Relaxed structures: KYGa2Sb2

Hydrostatic pressure was applied to KYGa2Sb2. The atoms and the lattice relaxed at each pressure.

KYGa2Sb2 (Pmm2), at 1.5 GPa, relaxed in PBE (VASP):
{"group": "Pmm2", "cell": {"a": 4.055, "b": 4.265, "c": 9.707}, "sites": [["Ga", "1c", 0.5, 0, 0.6882], ["Ga", "1d", 0.5, 0.5, 0.1407], ["K", "1b", 0, 0.5, 0.4954], ["Sb", "1c", 0.5, 0, 0.2925], ["Sb", "1d", 0.5, 0.5, 0.8676], ["Y", "1a", 0, 0, 0.0155]]}

KYGa2Sb2 (Pmm2), at 3 GPa, relaxed in PBE (VASP):
{"group": "Pmm2", "cell": {"a": 3.986, "b": 4.248, "c": 9.497}, "sites": [["Ga", "1c", 0.5, 0, 0.6831], ["Ga", "1d", 0.5, 0.5, 0.1427], ["K", "1b", 0, 0.5, 0.498], ["Sb", "1c", 0.5, 0, 0.2978], ["Sb", "1d", 0.5, 0.5, 0.8642], ["Y", "1a", 0, 0, 0.0142]]}

KYGa2Sb2 (Pmm2), at 4.5 GPa, relaxed in PBE (VASP):
{"group": "Pmm2", "cell": {"a": 3.916, "b": 4.237, "c": 9.331}, "sites": [["Ga", "1c", 0.5, 0, 0.6794], ["Ga", "1d", 0.5, 0.5, 0.1443], ["K", "1b", 0, 0.5, 0.5004], ["Sb", "1c", 0.5, 0, 0.302], ["Sb", "1d", 0.5, 0.5, 0.8612], ["Y", "1a", 0, 0, 0.0126]]}
